Orthorhombic ScFeAl2 from first principles

The starting structure is a calculated one from the Alexandria database (agm002133639).

How was it computed?
Structure relaxed by PBEsol in the program VASP. Also run on that structure: r2SCAN (GPAW).

Computing times, on virtual CPUs of a shared AMD EPYC server
Method | k-points | One run
PBEsol (VASP) | 10×10×5 | not given
r2SCAN (GPAW) | 10×10×5 | 8.2 min on 8 CPUs
One run is the wall time to compute the 8-atom cell from scratch, at fixed geometry with those k-points, plus any analysis of its bands, orbitals and charges, which differs between methods.

The density of states is a broadened average over interpolated bands, and can be 20% or more from the value at the Fermi level itself. The spins were started parallel.

What does the calculation predict?
Formation energy (eV/atom): PBEsol gives −0.389
Spin moment per atom (μB): PBEsol gives 0.00, r2SCAN gives 0.33
Volume per atom (Å³): PBEsol gives 15.64
Density of states within 0.4 eV of E_F (states/eV per atom): PBEsol gives 0.92, r2SCAN gives 0.57

It has no band gap in PBEsol, and the states at the Fermi level are mainly Fe d.

Where are the atoms?
The crystal is orthorhombic (Cmcm). Its primitive cell in POSCAR format:
ScFeAl2
1.0
1.9048 -4.6775 0
1.9048 4.6775 0
0 0 7.0224
Al Sc Fe
4 2 2
Direct
0.6489 0.3511 0.0542
0.3511 0.6489 0.9458
0.3511 0.6489 0.5542
0.6489 0.3511 0.4458
0.9329 0.0671 0.25
0.0671 0.9329 0.75
0.2194 0.7806 0.25
0.7806 0.2194 0.75